Computed properties of CuSe2NbO7 (Cmcm)

CuSe2NbO7 was modelled from AgSe2NbO7 (Cmcm) by replacing Ag by Cu.

Method
r2SCAN+D3(BJ): meta-GGA DFT (VASP), gave the structure
B3LYP: hybrid DFT (VASP), at the r2SCAN+D3(BJ) geometry
PBE+D3(BJ): plane-wave DFT (VASP), relaxed for itself

Computing times, on virtual CPUs of a shared server
Method | k-points | One run
r2SCAN+D3(BJ) (VASP) | 4×4×3 | not given
r2SCAN+D3(BJ) (GPAW) | 4×4×3 | 16 min on 8 CPUs
PBE+D3(BJ) (VASP) | 4×4×3 | not given
SCAN (VASP) | 4×4×3 | not given
B3LYP (VASP) | 2×2×2 | not given
One run is the wall time to compute the 22-atom cell from scratch, at fixed geometry with those k-points, plus any analysis of its bands, orbitals and charges, which differs between methods.

A machine-learned potential finds that this structure, once disturbed, distorts and gains at least 11 meV per atom.

Structure
Orthorhombic, Cmcm (No. 63), with a = 10.826 Å, b = 7.436 Å, c = 7.186 Å
O 8g (0.1223, 0.482, 1/4), 16h (0.1310, 0.178, 0.065), 4c (0, 0.089, 3/4)
Se 8g (0.2040, 0.289, 1/4)
Nb 4a (0, 0, 0)
Cu 4b (0, 1/2, 0)

Nb has 6 O at 1.91 to 2.00 Å; Cu has 4 O at 2.24 Å; Se has 3 O at 1.68 to 1.75 Å.

Properties
Property | Method and value
Band gap (eV) | r2SCAN+D3(BJ) gives 0.30, B3LYP gives 1.69, PBE+D3(BJ) gives 0.27
Formation energy (eV/atom) | PBE+D3(BJ) gives −1.267
Volume per atom (Å³) | r2SCAN+D3(BJ) gives 13.15, PBE+D3(BJ) gives 13.46
Harmonic-mean electron mass (m_e) | r2SCAN+D3(BJ) gives 1.169
Harmonic-mean hole mass (m_e) | r2SCAN+D3(BJ) gives 2.48
Highest TO phonon at Γ (cm⁻¹) | PBE+D3(BJ) gives 898

In r2SCAN+D3(BJ) the gap is direct; the valence edge is mainly Cu d; the conduction edge is mainly Nb d.

Stability
At 0 K, PBE+D3(BJ) finds it unstable, with imaginary vibration at the zone centre (down to 151i cm⁻¹).